Relaxed structures: Rb2CaBr4

Films of Rb2CaBr4 were cut with (001), (010), (100) or (110) faces. Each has the bulk's composition, and bare surfaces. Indices refer to the conventional cell of the ordered crystal (C2/m). The in-plane lattice was held at the bulk's, and all atoms relaxed.

Rb2CaBr4 (C2/m), relaxed in LDA (CP2K):
{"group": "C2/m", "cell": {"a": 13.096, "b": 4.279, "c": 8.913, "beta": 115.34}, "sites": [["Br", "4i", 0.0625, 0, 0.3451], ["Br", "4i", 0.1569, 0.5, 0.0535], ["Ca", "2a", 0, 0, 0], ["Rb", "4i", 0.1563, 0.5, 0.6695]]}

The (001) surface of Rb2CaBr4 (C2/m), 8.1 Å film, relaxed in HSE06 (our DFT code):
7
Lattice="7.559 0.0901 0 -1.3312 4.1949 0 0 0 18.5693" pbc="T T F"
Br 3.049 3.277 6.585
Rb 6.043 1.918 6.842
Br 1.058 0.336 8.604
Ca 2.18 3.001 9.285
Br 4.633 1.471 9.965
Rb 5.876 4.174 11.727
Br 1.311 2.725 11.985

The (001) surface of Rb2CaBr4 (C2/m), 8.1 Å film, relaxed in PBEsol (our DFT code):
7
Lattice="7.1672 0 0 -1.3114 4.1326 0 0 0 18.5693" pbc="T T F"
Br 2.752 3.148 6.561
Rb 5.743 1.823 6.778
Br 0.921 0.293 8.685
Ca 2.032 2.92 9.285
Br 4.455 1.414 9.885
Rb 5.488 4.016 11.791
Br 1.312 2.691 12.009

The (001) surface of Rb2CaBr4 (C2/m), 8.1 Å film, relaxed in r2SCAN (our DFT code):
7
Lattice="7.2602 0.0028 0 -1.3268 4.1812 0 0 0 18.5693" pbc="T T F"
Br 2.793 3.188 6.535
Rb 5.837 1.853 6.739
Br 0.939 0.298 8.683
Ca 2.06 2.955 9.285
Br 4.507 1.431 9.887
Rb 5.542 4.06 11.83
Br 1.326 2.722 12.034

The (001) surface of Rb2CaBr4 (C2/m), 8.1 Å film, relaxed in LDA (CP2K):
7
Lattice="6.8888 -0.0597 0 -1.295 4.0807 0 0 0 18.5693" pbc="T T F"
Br 2.551 3.056 6.55
Rb 5.553 1.763 6.715
Br 0.819 0.26 8.743
Ca 1.929 2.858 9.285
Br 4.334 1.376 9.826
Rb 5.194 3.894 11.855
Br 1.307 2.661 12.019

The (010) surface of Rb2CaBr4 (C2/m), 10.8 Å film, relaxed in HSE06 (our DFT code):
35
Lattice="12.9955 0.3616 0 -1.9557 8.984 0 0 0 21.6717" pbc="T T F"
Br 7.45 3.012 5.829
Br 3.59 6.333 5.829
Br 1.782 0.892 6.484
Rb 1.171 4.078 6.549
Rb 9.869 5.267 6.549
Br 9.258 8.453 6.484
Ca 5.52 4.673 6.832
Rb 8.845 0.804 8.296
Rb 2.195 8.541 8.296
Ca 0 0 8.516
Br 11.636 2.99 8.537
Br -0.596 6.355 8.537
Br 4.015 3.293 8.737
Br 7.025 6.052 8.737
Br 1.761 0.731 10.836
Br 7.508 2.62 10.836
Rb 1.07 4.139 10.836
Ca 5.52 4.673 10.836
Rb 9.97 5.206 10.836
Br 3.532 6.725 10.836
Br 9.279 8.614 10.836
Br 4.015 3.293 12.935
Br 7.025 6.052 12.935
Br 11.636 2.99 13.134
Br -0.596 6.355 13.134
Ca 0 0 13.155
Rb 8.845 0.804 13.376
Rb 2.195 8.541 13.376
Ca 5.52 4.673 14.84
Rb 1.171 4.078 15.123
Rb 9.869 5.267 15.123
Br 1.782 0.892 15.188
Br 9.258 8.453 15.188
Br 7.45 3.012 15.843
Br 3.59 6.333 15.843

The (010) surface of Rb2CaBr4 (C2/m), 10.8 Å film, relaxed in PBEsol (our DFT code):
35
Lattice="12.6047 0.0001 0 -2.143 8.7879 0 0 0 21.6717" pbc="T T F"
Br 7.014 2.534 6.025
Br 3.448 6.254 6.025
Br 1.744 0.885 6.512
Br 8.718 7.903 6.512
Rb 1.011 4.025 6.607
Rb 9.451 4.763 6.607
Ca 5.231 4.394 6.89
Rb 8.492 0.322 8.401
Rb 1.97 8.465 8.401
Ca 0 0 8.538
Br 11.197 2.559 8.584
Br -0.735 6.229 8.584
Br 3.617 3.21 8.786
Br 6.845 5.578 8.786
Br 1.719 0.719 10.836
Br 6.969 2.14 10.836
Rb 0.912 4.1 10.836
Ca 5.231 4.394 10.836
Rb 9.55 4.688 10.836
Br 3.493 6.648 10.836
Br 8.743 8.069 10.836
Br 3.617 3.21 12.886
Br 6.845 5.578 12.886
Ca 0 0 13.134
Br 11.197 2.559 13.088
Br -0.735 6.229 13.088
Rb 8.492 0.322 13.271
Rb 1.97 8.465 13.271
Ca 5.231 4.394 14.782
Rb 1.011 4.025 15.064
Rb 9.451 4.763 15.064
Br 1.744 0.885 15.159
Br 8.718 7.903 15.159
Br 7.014 2.534 15.647
Br 3.448 6.254 15.647

The (010) surface of Rb2CaBr4 (C2/m), 10.8 Å film, relaxed in r2SCAN (our DFT code):
35
Lattice="12.7138 0.021 0 -2.147 8.9202 0 0 0 21.6717" pbc="T T F"
Br 7.057 2.565 5.991
Br 3.51 6.376 5.991
Br 1.761 0.912 6.466
Br 8.806 8.029 6.466
Rb 1.019 4.103 6.55
Rb 9.549 4.838 6.55
Ca 5.284 4.47 6.842
Rb 8.536 0.288 8.388
Rb 2.031 8.653 8.388
Ca 0 0 8.506
Br 11.285 2.602 8.558
Br -0.718 6.339 8.558
Br 3.641 3.31 8.762
Br 6.926 5.63 8.762
Br 1.73 0.737 10.836
Br 6.978 2.147 10.836
Rb 0.915 4.169 10.836
Ca 5.284 4.47 10.836
Rb 9.652 4.772 10.836
Br 3.589 6.794 10.836
Br 8.837 8.204 10.836
Br 3.641 3.31 12.91
Br 6.926 5.63 12.91
Br 11.285 2.602 13.113
Br -0.718 6.339 13.113
Ca 0 0 13.166
Rb 8.536 0.288 13.283
Rb 2.031 8.653 13.283
Ca 5.284 4.47 14.83
Rb 1.019 4.103 15.121
Rb 9.549 4.838 15.121
Br 1.761 0.912 15.206
Br 8.806 8.029 15.206
Br 7.057 2.565 15.681
Br 3.51 6.376 15.681

The (010) surface of Rb2CaBr4 (C2/m), 10.8 Å film, relaxed in LDA (CP2K):
35
Lattice="12.2857 -0.2208 0 -2.2415 8.6241 0 0 0 21.6717" pbc="T T F"
Br 6.647 2.121 6.298
Br 3.398 6.282 6.298
Br 1.732 0.918 6.547
Br 8.313 7.484 6.547
Rb 0.899 4.044 6.643
Rb 9.146 4.358 6.643
Ca 5.022 4.201 6.911
Rb 8.14 -0.093 8.51
Ca 0 0 8.549
Rb 1.905 8.496 8.51
Br 10.839 2.271 8.622
Br -0.795 6.132 8.622
Br 3.33 3.205 8.819
Br 6.715 5.198 8.819
Br 1.682 0.731 10.836
Br 6.498 1.788 10.836
Rb 0.779 4.075 10.836
Ca 5.022 4.201 10.836
Rb 9.266 4.328 10.836
Br 3.547 6.615 10.836
Br 8.362 7.672 10.836
Br 3.33 3.205 12.853
Br 6.715 5.198 12.853
Ca 0 0 13.123
Br 10.839 2.271 13.05
Br -0.795 6.132 13.05
Rb 8.14 -0.093 13.162
Rb 1.905 8.496 13.162
Ca 5.022 4.201 14.76
Rb 0.899 4.044 15.029
Rb 9.146 4.358 15.029
Br 1.732 0.918 15.124
Br 8.313 7.484 15.124
Br 6.647 2.121 15.374
Br 3.398 6.282 15.374

The (100) surface of Rb2CaBr4 (C2/m), 12.2 Å film, relaxed in HSE06 (our DFT code):
14
Lattice="9.191 0.0002 0 -0.0001 4.4011 0 0 0 22.8999" pbc="T T F"
Br 2.512 0 6.285
Rb 8.388 0 6.809
Br 5.992 2.201 7.703
Ca 3.139 2.201 8.107
Br 0.387 2.201 9.19
Br 3.567 0 10.053
Rb 7.012 0 10.504
Rb 2.222 2.201 12.395
Br 5.668 2.201 12.847
Br 8.848 0 13.709
Ca 6.096 0 14.793
Br 3.243 0 15.197
Rb 0.847 2.201 16.091
Br 6.723 2.201 16.615

The (100) surface of Rb2CaBr4 (C2/m), 12.2 Å film, relaxed in PBEsol (our DFT code):
14
Lattice="9.0454 0.0002 0 -0.0001 4.3357 0 0 0 22.8999" pbc="T T F"
Br 2.51 0 6.381
Rb 8.294 0 6.914
Br 5.939 2.168 7.816
Ca 3.115 2.168 8.192
Br 0.4 2.168 9.257
Br 3.531 0 10.113
Rb 6.919 0 10.52
Rb 2.17 2.168 12.38
Br 5.557 2.168 12.787
Br 8.688 0 13.643
Ca 5.973 0 14.707
Br 3.15 0 15.084
Rb 0.794 2.168 15.986
Br 6.578 2.168 16.519

The (100) surface of Rb2CaBr4 (C2/m), 12.2 Å film, relaxed in r2SCAN (our DFT code):
14
Lattice="9.1749 0.0002 0 -0.0001 4.3867 0 0 0 22.8999" pbc="T T F"
Br 2.53 0 6.338
Rb 8.391 0 6.855
Br 5.991 2.194 7.757
Ca 3.145 2.194 8.164
Br 0.396 2.194 9.235
Br 3.571 0 10.1
Rb 7.014 0 10.496
Rb 2.204 2.194 12.404
Br 5.648 2.194 12.8
Br 8.823 0 13.665
Ca 6.074 0 14.736
Br 3.227 0 15.143
Rb 0.828 2.194 16.045
Br 6.689 2.194 16.562

The (100) surface of Rb2CaBr4 (C2/m), 12.2 Å film, relaxed in LDA (CP2K):
14
Lattice="8.9176 0.0001 0 -0.0001 4.2812 0 0 0 22.8999" pbc="T T F"
Br 2.513 0 6.469
Rb 8.207 0 6.987
Br 5.899 2.141 7.918
Ca 3.107 2.141 8.271
Br 0.414 2.141 9.32
Br 3.517 0 10.18
Rb 6.86 0 10.534
Rb 2.1 2.141 12.366
Br 5.443 2.141 12.72
Br 8.546 0 13.58
Ca 5.853 0 14.629
Br 3.061 0 14.982
Rb 0.754 2.141 15.913
Br 6.447 2.141 16.431

The (110) surface of Rb2CaBr4 (C2/m), 8.2 Å film, relaxed in HSE06 (our DFT code):
14
Lattice="7.559 0.0406 0 -3.4786 8.1984 0 0 0 19.9185" pbc="T T F"
Br -2.827 7.888 6.38
Br 5.601 2.727 6.67
Rb 2.154 2.627 6.77
Ca 6.023 0.299 8.036
Br 1.946 5.672 8.317
Rb -1.617 5.585 8.385
Br 3.562 0.772 9.53
Br -0.142 1.085 10.388
Rb 1.558 4.47 11.534
Br 5.555 4.425 11.601
Ca 4.956 1.599 11.882
Rb -2.212 7.429 13.148
Br 1.9 7.369 13.248
Br 2.769 2.168 13.539

The (110) surface of Rb2CaBr4 (C2/m), 8.2 Å film, relaxed in PBEsol (our DFT code):
14
Lattice="7.1672 0 0 -3.3436 8.1976 0 0 0 19.9185" pbc="T T F"
Br -2.601 8.091 6.366
Rb 2.055 2.903 6.703
Br 5.557 2.993 6.878
Ca 5.776 0.449 8.042
Br 1.884 5.843 8.368
Rb -1.608 5.903 8.586
Br 3.315 0.984 9.41
Br -0.082 0.85 10.509
Rb 1.497 4.129 11.332
Br 5.172 4.189 11.551
Ca 4.624 1.385 11.877
Br 1.5 7.039 13.04
Rb -2.165 7.129 13.216
Br 2.491 1.941 13.553

The (110) surface of Rb2CaBr4 (C2/m), 8.2 Å film, relaxed in r2SCAN (our DFT code):
14
Lattice="7.2602 0.025 0 -3.3584 8.279 0 0 0 19.9185" pbc="T T F"
Br -2.608 8.181 6.324
Rb 2.091 2.966 6.638
Br 5.663 3.079 6.883
Ca 5.854 0.489 8.014
Br 1.928 5.939 8.34
Rb -1.609 6.009 8.62
Br 3.372 1.057 9.4
Br -0.091 0.81 10.518
Rb 1.532 4.136 11.298
Br 5.255 4.232 11.578
Ca 4.687 1.403 11.905
Br 1.521 7.092 13.036
Rb -2.169 7.18 13.281
Br 2.531 1.965 13.595
